Relaxed structures: RhPt2

The amount of Pd in strained RhPt2 was varied, by putting it in place of one Rh atom in cells of 27 and 12 atoms. In each cell the atoms and the lattice normal to the strained plane relaxed.

Pd substituting for Rh in RhPt2 (P-3m1), under +1.5% of biaxial strain in the (0001) plane ({111} on the underlying cubic axes), 11.1% Pd, relaxed in PBE (VASP):
{"group": "R-3m", "cell": {"a": 8.456, "c": 20.103}, "sites": [["Pd", "3a", 0, 0, 0], ["Pt", "18h", 0.11, 0.555, 0.5571], ["Pt", "18h", 0.1109, 0.5555, 0.2241], ["Pt", "18h", 0.111, 0.222, 0.2235], ["Rh", "6c", 0, 0, 0.3329], ["Rh", "18f", 0, 0.3365, 0]]}

Pd substituting for Rh in RhPt2 (P-3m1), under +1.5% of biaxial strain in the (0001) plane ({111} on the underlying cubic axes), 25% Pd, relaxed in PBE (VASP):
{"group": "P-3m1", "cell": {"a": 5.637, "c": 6.72}, "sites": [["Pd", "1a", 0, 0, 0], ["Pt", "2d", "1/3", "2/3", 0.3234], ["Pt", "6i", 0.1679, 0.3358, 0.6691], ["Rh", "3e", 0, 0.5, 0]]}
